Relaxed structures: RuCo3Al4

Films of RuCo3Al4 with (110) faces were cut to different thicknesses. Each has the bulk's composition, and bare surfaces. The in-plane lattice was held at the bulk's, and all atoms relaxed.

RuCo3Al4 (P4/mmm), relaxed in PBEsol (GPAW):
{"group": "P4/mmm", "cell": {"a": 2.874, "c": 11.485}, "sites": [["Al", "2g", 0, 0, 0.1324], ["Al", "2g", 0, 0, 0.3774], ["Co", "1d", 0.5, 0.5, 0.5], ["Co", "2h", 0.5, 0.5, 0.2571], ["Ru", "1c", 0.5, 0.5, 0]]}

The (110) surface of RuCo3Al4 (P4/mmm), 4.1 Å film, relaxed in PBEsol (GPAW):
16
Lattice="11.4851 0 0 0 4.0647 0 0 0 15.0283" pbc="T T F"
Al 1.505 2.032 6.428
Al 4.357 2.032 6.389
Al 7.128 2.032 6.389
Al 9.98 2.032 6.428
Ru 0 0 6.479
Co 2.956 0 6.647
Co 5.743 0 6.614
Co 8.529 0 6.647
Co 2.956 2.032 8.382
Co 5.743 2.032 8.415
Co 8.529 2.032 8.382
Ru 0 2.032 8.549
Al 1.505 0 8.6
Al 4.357 0 8.639
Al 7.128 0 8.639
Al 9.98 0 8.6

The (110) surface of RuCo3Al4 (P4/mmm), 6.1 Å film, relaxed in PBEsol (GPAW):
24
Lattice="11.4851 0 0 0 4.0647 0 0 0 17.0565" pbc="T T F"
Al 1.536 2.032 6.446
Al 9.949 2.032 6.446
Ru 0 0 6.473
Al 4.345 2.032 6.454
Al 7.14 2.032 6.454
Co 2.958 0 6.598
Co 5.743 0 6.607
Co 8.527 0 6.598
Al 1.502 0 8.528
Al 4.335 0 8.528
Al 7.15 0 8.528
Al 9.984 0 8.528
Ru 0 2.032 8.528
Co 2.944 2.032 8.528
Co 5.743 2.032 8.528
Co 8.541 2.032 8.528
Co 5.743 0 10.449
Co 2.958 0 10.459
Co 8.527 0 10.459
Ru 0 0 10.584
Al 1.536 2.032 10.611
Al 4.345 2.032 10.603
Al 7.14 2.032 10.603
Al 9.949 2.032 10.611

The (110) surface of RuCo3Al4 (P4/mmm), 8.1 Å film, relaxed in PBEsol (GPAW):
32
Lattice="11.4851 0 0 0 4.0647 0 0 0 19.0848" pbc="T T F"
Al 1.552 2.032 6.409
Al 4.351 2.032 6.449
Al 7.134 2.032 6.449
Al 9.933 2.032 6.409
Ru 0 0 6.451
Co 2.965 0 6.607
Co 5.743 0 6.638
Co 8.52 0 6.607
Al 1.504 0 8.522
Al 9.981 0 8.522
Ru 0 2.032 8.5
Co 2.938 2.032 8.538
Co 5.743 2.032 8.544
Co 8.548 2.032 8.538
Al 4.33 0 8.558
Al 7.155 0 8.558
Co 2.938 0 10.546
Co 5.743 0 10.54
Co 8.548 0 10.546
Al 4.33 2.032 10.527
Al 7.155 2.032 10.527
Ru 0 0 10.585
Al 1.504 2.032 10.563
Al 9.981 2.032 10.563
Co 5.743 2.032 12.447
Co 2.965 2.032 12.478
Co 8.52 2.032 12.478
Al 4.351 0 12.636
Al 7.134 0 12.636
Ru 0 2.032 12.634
Al 1.552 0 12.676
Al 9.933 0 12.676

The (110) surface of RuCo3Al4 (P4/mmm), 10.1 Å film, relaxed in PBEsol (GPAW):
40
Lattice="11.4851 0 0 0 4.0647 0 0 0 21.113" pbc="T T F"
Ru 0 0 6.419
Al 1.557 2.032 6.398
Al 9.928 2.032 6.398
Al 4.358 2.032 6.457
Al 7.127 2.032 6.457
Co 2.978 0 6.607
Co 8.507 0 6.607
Co 5.743 0 6.653
Al 1.502 0 8.494
Al 9.983 0 8.494
Ru 0 2.032 8.474
Co 2.94 2.032 8.547
Co 8.545 2.032 8.547
Al 4.329 0 8.566
Al 7.156 0 8.566
Co 5.743 2.032 8.571
Ru 0 0 10.557
Co 2.923 0 10.557
Co 5.743 0 10.557
Co 8.562 0 10.557
Al 1.491 2.032 10.557
Al 4.323 2.032 10.557
Al 7.162 2.032 10.557
Al 9.994 2.032 10.557
Al 4.329 0 12.547
Al 7.156 0 12.547
Co 5.743 2.032 12.542
Al 1.502 0 12.62
Al 9.983 0 12.62
Ru 0 2.032 12.64
Co 2.94 2.032 12.566
Co 8.545 2.032 12.566
Co 2.978 0 14.506
Co 5.743 0 14.46
Co 8.507 0 14.506
Ru 0 0 14.694
Al 1.557 2.032 14.715
Al 4.358 2.032 14.656
Al 7.127 2.032 14.656
Al 9.928 2.032 14.715
